Relaxed structures: La2ZrRuAs2O2

In La2ZrRuAs2O2, a fraction x of the Zr atoms was replaced by Hf. Every composition used one cell of 16 atoms with 2 of these sites, and the atoms and the lattice relaxed.

La2ZrRuAs2O2 (P-4m2), relaxed in r2SCAN (VASP):
{"group": "P-4m2", "cell": {"a": 4.064, "c": 9.443}, "sites": [["As", "2g", 0, 0.5, 0.1797], ["La", "2g", 0, 0.5, 0.6298], ["O", "1c", 0.5, 0.5, 0.5], ["O", "1d", 0, 0, 0.5], ["Ru", "1b", 0.5, 0.5, 0], ["Zr", "1a", 0, 0, 0]]}

La2ZrRuAs2O2 (P-4m2), relaxed in PBEsol (GPAW):
{"group": "P-4m2", "cell": {"a": 4.034, "c": 9.276}, "sites": [["As", "2g", 0, 0.5, 0.182], ["La", "2g", 0, 0.5, 0.6316], ["O", "1c", 0.5, 0.5, 0.5], ["O", "1d", 0, 0, 0.5], ["Ru", "1b", 0.5, 0.5, 0], ["Zr", "1a", 0, 0, 0]]}

La2ZrRuAs2O2 (P-4m2), relaxed in TM (VASP):
{"group": "P-4m2", "cell": {"a": 4.058, "c": 9.25}, "sites": [["As", "2g", 0, 0.5, 0.1829], ["La", "2g", 0, 0.5, 0.6326], ["O", "1c", 0.5, 0.5, 0.5], ["O", "1d", 0, 0, 0.5], ["Ru", "1b", 0.5, 0.5, 0], ["Zr", "1a", 0, 0, 0]]}

La4HfZrRu2As4O4 (I-42m), relaxed in PBEsol (GPAW):
{"group": "I-42m", "cell": {"a": 5.695, "c": 18.561}, "sites": [["As", "8i", 0.2489, 0.2489, 0.9091], ["Hf", "2a", 0, 0, 0], ["La", "8i", 0.2499, 0.2499, 0.184], ["O", "4d", 0, 0.5, 0.25], ["O", "4e", 0, 0, 0.2501], ["Ru", "4c", 0, 0.5, 0], ["Zr", "2b", 0, 0, 0.5]]}

La4HfZrRu2As4O4 (I-42m), relaxed in TM (VASP):
{"group": "I-42m", "cell": {"a": 5.722, "c": 18.51}, "sites": [["As", "8i", 0.2481, 0.2481, 0.9088], ["Hf", "2a", 0, 0, 0], ["La", "8i", 0.2499, 0.2499, 0.1834], ["O", "4d", 0, 0.5, 0.25], ["O", "4e", 0, 0, 0.2502], ["Ru", "4c", 0, 0.5, 0], ["Zr", "2b", 0, 0, 0.5]]}

La2HfRuAs2O2 (P-4m2), relaxed in r2SCAN (VASP):
{"group": "P-4m2", "cell": {"a": 4.04, "c": 9.453}, "sites": [["As", "2g", 0, 0.5, 0.1786], ["Hf", "1a", 0, 0, 0], ["La", "2g", 0, 0.5, 0.6308], ["O", "1c", 0.5, 0.5, 0.5], ["O", "1d", 0, 0, 0.5], ["Ru", "1b", 0.5, 0.5, 0]]}

La2HfRuAs2O2 (P-4m2), relaxed in PBEsol (GPAW):
{"group": "P-4m2", "cell": {"a": 4.019, "c": 9.285}, "sites": [["As", "2g", 0, 0.5, 0.1817], ["Hf", "1a", 0, 0, 0], ["La", "2g", 0, 0.5, 0.6323], ["O", "1c", 0.5, 0.5, 0.5], ["O", "1d", 0, 0, 0.5], ["Ru", "1b", 0.5, 0.5, 0]]}

La2HfRuAs2O2 (P-4m2), relaxed in TM (VASP):
{"group": "P-4m2", "cell": {"a": 4.034, "c": 9.262}, "sites": [["As", "2g", 0, 0.5, 0.1818], ["Hf", "1a", 0, 0, 0], ["La", "2g", 0, 0.5, 0.6336], ["O", "1c", 0.5, 0.5, 0.5], ["O", "1d", 0, 0, 0.5], ["Ru", "1b", 0.5, 0.5, 0]]}
